Relaxed structures: Na2CaP2O7

In Na2CaP2O7, one P atom in 8 (site 2 of 2) was replaced by Si, Ge or Sb. All runs used one cell of 48 atoms, in which the atoms and the lattice relaxed.

Na2CaP2O7 (P-1), relaxed in HSE06:
{"group": "P-1", "cell": {"a": 5.417, "b": 7.16, "c": 8.894, "alpha": 68.91, "beta": 89.23, "gamma": 89.18}, "sites": [["Ca", "2i", 0.2359, 0.7499, 0.2178], ["Na", "2i", 0.2384, 0.3622, 0.0575], ["Na", "2i", 0.2704, 0.2997, 0.4882], ["O", "2i", 0.0149, 0.4469, 0.2658], ["O", "2i", 0.1484, 0.1249, 0.7461], ["O", "2i", 0.1645, 0.771, 0.9547], ["O", "2i", 0.272, 0.846, 0.661], ["O", "2i", 0.2856, 0.6303, 0.5007], ["O", "2i", 0.4414, 0.0493, 0.1662], ["O", "2i", 0.4467, 0.4968, 0.7862], ["P", "2i", 0.2451, 0.6162, 0.6737], ["P", "2i", 0.2859, 0.927, 0.8098]]}

Na2CaP2O7 (P-1), relaxed in r2SCAN:
{"group": "P-1", "cell": {"a": 5.393, "b": 7.082, "c": 8.851, "alpha": 68.83, "beta": 89.37, "gamma": 89.14}, "sites": [["Ca", "2i", 0.2341, 0.7499, 0.2171], ["Na", "2i", 0.2368, 0.3697, 0.0526], ["Na", "2i", 0.2701, 0.2947, 0.4847], ["O", "2i", 0.0116, 0.4469, 0.2623], ["O", "2i", 0.1588, 0.1321, 0.749], ["O", "2i", 0.1654, 0.769, 0.9535], ["O", "2i", 0.2722, 0.8533, 0.6563], ["O", "2i", 0.2828, 0.6298, 0.4988], ["O", "2i", 0.4333, 0.0546, 0.1637], ["O", "2i", 0.455, 0.502, 0.7845], ["P", "2i", 0.2473, 0.6181, 0.6726], ["P", "2i", 0.2911, 0.9284, 0.8103]]}

Si substituting for P (site 2 of 2) in Na2CaP2O7 (P-1), 1 in 8, spin-polarized, relaxed in HSE06:
48
Lattice="-5.2711 7.207 0.0471 -5.5644 -7.1999 -0.039 -0.0036 -4.0023 8.3075" pbc="T T T"
O -6.413 -5.382 0.352
O -6.304 1.847 0.389
Na -4.189 -4.456 0.473
Na -4.079 2.882 0.517
O -8.399 0.871 1.44
O -2.995 0.919 1.378
P -6.916 1.147 1.591
P -1.516 1.17 1.593
O -7.843 -2.837 1.744
O -2.415 -2.892 1.807
Ca -9.593 -1.115 1.811
Ca -4.102 -1.101 1.795
O -6.145 -0.062 2.072
O -0.788 -0.043 2.128
O -5.354 -3.139 2.166
O -5.198 4.046 2.346
P -6.764 -3.364 2.677
O -6.983 -4.964 2.78
P -6.619 3.781 2.798
O -6.805 2.177 2.852
Na -3.988 -3.493 4.033
Na -9.324 -3.494 4.074
O -6.952 -2.91 4.113
O -3.837 -1.113 4.127
O -1.58 -3.003 4.193
O -9.289 -1.062 4.195
Na -1.441 -0.569 4.23
Na -6.891 -0.491 4.194
O -3.989 -6.213 5.484
O -3.851 0.946 5.47
P -4.219 -7.812 5.582
P -4.069 -0.63 5.55
O -5.497 -0.859 6.017
O -5.642 -8.027 6.069
O -10.065 -3.87 6.214
O -4.639 -3.94 6.174
Ca -6.651 -2.824 6.482
Ca -1.36 -2.834 6.531
O -3.018 -1.162 6.52
O -8.427 -1.137 6.577
P -3.896 -5.144 6.708
Si -3.832 1.949 6.799
O -2.416 -4.881 6.913
O -7.9 -4.681 6.931
Na -6.713 -6.763 7.872
O -4.547 -5.794 7.917
Na -6.648 0.38 7.871
O -4.477 1.261 8.061

Si substituting for P (site 2 of 2) in Na2CaP2O7 (P-1), 1 in 8, spin-polarized, relaxed in PBEsol:
48
Lattice="-5.2771 7.1016 0.0467 -5.5549 -7.0829 -0.0594 0.0167 -3.9293 8.2799" pbc="T T T"
O -6.442 -5.251 0.316
Na -4.209 -4.354 0.413
O -6.298 1.846 0.372
Na -4.071 2.8 0.477
O -8.435 0.884 1.385
O -3.032 0.884 1.367
P -6.938 1.127 1.562
P -1.537 1.126 1.566
O -7.889 -2.812 1.766
O -2.463 -2.847 1.772
Ca -9.567 -1.082 1.804
Ca -4.129 -1.1 1.791
O -6.188 -0.111 2.036
O -0.797 -0.112 2.058
O -5.367 -3.093 2.157
O -5.221 4.002 2.27
P -6.78 -3.325 2.69
O -6.979 -4.943 2.798
P -6.643 3.753 2.765
O -6.821 2.132 2.862
Na -9.387 -3.473 4.026
Na -3.985 -3.477 4.018
O -6.95 -2.875 4.141
O -3.867 -1.091 4.099
O -9.276 -1.036 4.127
O -1.575 -2.899 4.164
Na -6.863 -0.438 4.205
Na -1.445 -0.445 4.233
O -3.942 -6.069 5.421
O -3.829 1.011 5.398
P -4.188 -7.683 5.527
P -4.052 -0.572 5.529
O -5.618 -7.876 6.03
O -5.48 -0.799 6.043
O -4.573 -3.807 6.203
O -10.061 -3.719 6.212
Ca -6.632 -2.798 6.469
Ca -1.302 -2.786 6.479
O -8.382 -1.117 6.518
O -2.97 -1.091 6.489
Si -9.28 -5.049 6.687
P -3.839 -5.045 6.703
O -2.345 -4.806 6.914
O -7.724 -4.724 6.935
Na -6.703 -6.648 7.831
O -4.496 -5.742 7.895
Na -6.612 0.383 7.876
O -4.389 1.29 8.015

Si substituting for P (site 2 of 2) in Na2CaP2O7 (P-1), 1 in 8, spin-polarized, relaxed in r2SCAN:
48
Lattice="-5.2662 7.1015 0.0582 -5.5422 -7.0821 -0.057 0.0063 -3.9233 8.2498" pbc="T T T"
O -6.413 -5.269 0.339
Na -4.201 -4.326 0.41
O -6.278 1.831 0.397
Na -4.072 2.824 0.477
O -8.426 0.916 1.396
O -3.036 0.922 1.359
P -6.933 1.128 1.578
P -1.546 1.131 1.576
O -2.475 -2.875 1.778
O -7.89 -2.83 1.764
Ca -9.561 -1.065 1.811
Ca -4.123 -1.086 1.784
O -6.212 -0.119 2.049
O -5.378 -3.087 2.134
O -0.843 -0.117 2.073
O -5.23 4.001 2.257
P -6.775 -3.322 2.679
O -6.963 -4.935 2.796
P -6.634 3.745 2.768
O -6.797 2.13 2.869
Na -9.365 -3.478 3.992
Na -3.977 -3.471 3.974
O -6.937 -2.864 4.12
O -1.563 -2.901 4.147
O -3.856 -1.086 4.097
O -9.271 -1.041 4.135
Na -1.448 -0.451 4.248
Na -6.857 -0.426 4.226
O -3.943 -6.07 5.397
O -3.839 1.018 5.381
P -4.179 -7.678 5.514
P -4.042 -0.563 5.516
O -5.593 -7.875 6.032
O -5.454 -0.799 6.04
O -4.527 -3.796 6.165
O -10.007 -3.705 6.203
Ca -6.604 -2.797 6.453
Ca -1.322 -2.782 6.468
O -8.355 -1.095 6.503
O -2.953 -1.055 6.472
Si -9.263 -5.057 6.664
P -3.826 -5.043 6.668
O -2.336 -4.832 6.888
O -7.717 -4.735 6.921
Na -6.689 -6.668 7.819
O -4.503 -5.719 7.85
Na -6.612 0.356 7.861
O -4.423 1.322 7.975

Ge substituting for P (site 2 of 2) in Na2CaP2O7 (P-1), 1 in 8, spin-polarized, relaxed in HSE06:
48
Lattice="-5.3091 7.0601 0.0186 -5.6564 -7.0924 -0.1005 0.0514 -3.9137 8.3753" pbc="T T T"
O -6.529 -5.283 0.27
O -6.395 1.842 0.333
Na -4.261 -4.397 0.43
Na -4.129 2.841 0.491
O -8.478 0.815 1.367
O -3.013 0.924 1.366
P -6.996 1.109 1.522
P -1.528 1.153 1.576
O -7.918 -2.767 1.764
O -2.419 -2.796 1.828
Ca -9.709 -1.128 1.823
Ca -4.134 -1.086 1.774
O -6.203 -0.092 1.983
O -5.412 -3.107 2.108
O -0.809 -0.064 2.11
O -5.25 3.93 2.374
O -7.067 -4.905 2.731
P -6.813 -3.306 2.655
O -6.912 2.103 2.819
P -6.686 3.706 2.804
Na -9.367 -3.599 3.932
Na -4.043 -3.433 4.025
O -6.944 -2.878 4.103
O -3.944 -1.069 4.103
O -1.632 -2.938 4.224
O -9.392 -1.147 4.15
Na -6.992 -0.421 4.153
Na -1.508 -0.416 4.27
O -3.934 1.028 5.384
P -4.177 -0.546 5.512
P -4.299 -7.799 5.575
O -3.803 -6.253 5.557
O -5.757 -7.823 5.997
O -5.604 -0.766 5.993
O -10.209 -3.686 6.117
O -4.593 -3.972 6.171
Ca -6.635 -2.839 6.476
O -3.132 -1.07 6.497
Ca -1.446 -2.685 6.556
O -8.688 -1.473 6.562
P -3.798 -5.129 6.735
Ge -9.298 -5.13 6.809
O -7.653 -4.766 6.931
O -2.335 -4.785 6.941
Na -6.628 -6.531 7.958
O -4.409 -5.781 7.963
Na -6.591 0.444 8.003
O -4.463 1.27 8.22

Ge substituting for P (site 2 of 2) in Na2CaP2O7 (P-1), 1 in 8, spin-polarized, relaxed in PBEsol:
48
Lattice="-5.2977 7.1124 0.0406 -5.5657 -7.0857 -0.0435 0.012 -3.946 8.3262" pbc="T T T"
O -6.449 -5.273 0.341
Na -4.212 -4.374 0.418
O -6.315 1.862 0.367
Na -4.089 2.833 0.485
O -8.446 0.827 1.323
O -3.038 0.899 1.382
P -6.956 1.112 1.536
P -1.541 1.126 1.583
O -7.914 -2.809 1.815
O -2.459 -2.849 1.782
Ca -4.124 -1.1 1.799
Ca -9.629 -1.107 1.864
O -6.184 -0.105 2.026
O -5.382 -3.092 2.143
O -0.815 -0.111 2.098
O -5.254 3.966 2.345
P -6.783 -3.319 2.71
O -6.982 -4.935 2.823
O -6.909 2.111 2.849
P -6.694 3.731 2.789
Na -9.361 -3.505 4.044
Na -4.039 -3.492 4.056
O -3.899 -1.131 4.102
O -6.918 -2.867 4.165
O -1.641 -2.946 4.194
O -9.292 -1.039 4.179
Na -6.892 -0.419 4.198
Na -1.468 -0.447 4.272
O -3.794 0.994 5.345
O -3.957 -6.081 5.472
P -4.075 -0.577 5.521
P -4.202 -7.698 5.583
O -5.507 -0.759 6.039
O -5.638 -7.881 6.075
O -10.126 -3.622 6.176
O -4.591 -3.819 6.257
Ca -6.639 -2.767 6.494
Ca -1.335 -2.786 6.517
O -3.008 -1.101 6.496
O -8.423 -1.112 6.58
P -3.85 -5.056 6.752
Ge -9.318 -5.03 6.807
O -2.357 -4.807 6.952
O -7.613 -4.735 7.024
Na -6.685 -6.644 7.944
Na -6.653 0.395 7.918
O -4.488 -5.755 7.951
O -4.489 1.23 8.17

Ge substituting for P (site 2 of 2) in Na2CaP2O7 (P-1), 1 in 8, spin-polarized, relaxed in r2SCAN:
48
Lattice="-5.282 6.9459 0.0197 -5.6458 -6.9913 -0.1149 0.0568 -3.8447 8.3346" pbc="T T T"
O -6.527 -5.186 0.273
O -6.376 1.82 0.314
Na -4.261 -4.307 0.422
Na -4.095 2.829 0.435
O -8.479 0.811 1.339
O -3.056 0.957 1.36
P -6.986 1.059 1.484
P -1.559 1.129 1.572
O -7.935 -2.759 1.764
O -2.47 -2.812 1.828
Ca -9.699 -1.122 1.791
Ca -4.115 -1.077 1.756
O -6.22 -0.176 1.904
O -5.413 -3.069 2.076
O -0.887 -0.131 2.076
O -5.248 3.856 2.307
P -6.806 -3.259 2.653
O -7.048 -4.871 2.757
O -6.86 2.006 2.827
P -6.667 3.623 2.789
Na -9.379 -3.658 3.869
Na -4.019 -3.386 3.969
O -6.909 -2.807 4.096
O -9.381 -1.177 4.092
O -3.964 -1.035 4.071
Na -6.95 -0.34 4.132
O -1.614 -2.891 4.208
Na -1.544 -0.27 4.296
O -3.887 1.076 5.329
P -4.302 -7.717 5.513
O -3.653 -6.226 5.536
P -4.159 -0.495 5.485
O -5.75 -7.637 5.949
O -5.584 -0.698 5.994
O -4.536 -3.948 6.108
O -10.085 -3.493 6.094
Ca -6.56 -2.809 6.424
Ca -1.383 -2.635 6.516
O -8.706 -1.575 6.518
O -3.1 -1.034 6.452
P -3.729 -5.08 6.711
Ge -9.236 -4.952 6.75
O -7.561 -4.722 6.89
O -2.279 -4.709 6.959
O -4.366 -5.751 7.917
Na -6.612 -6.456 7.964
Na -6.518 0.441 8.027
O -4.426 1.301 8.152
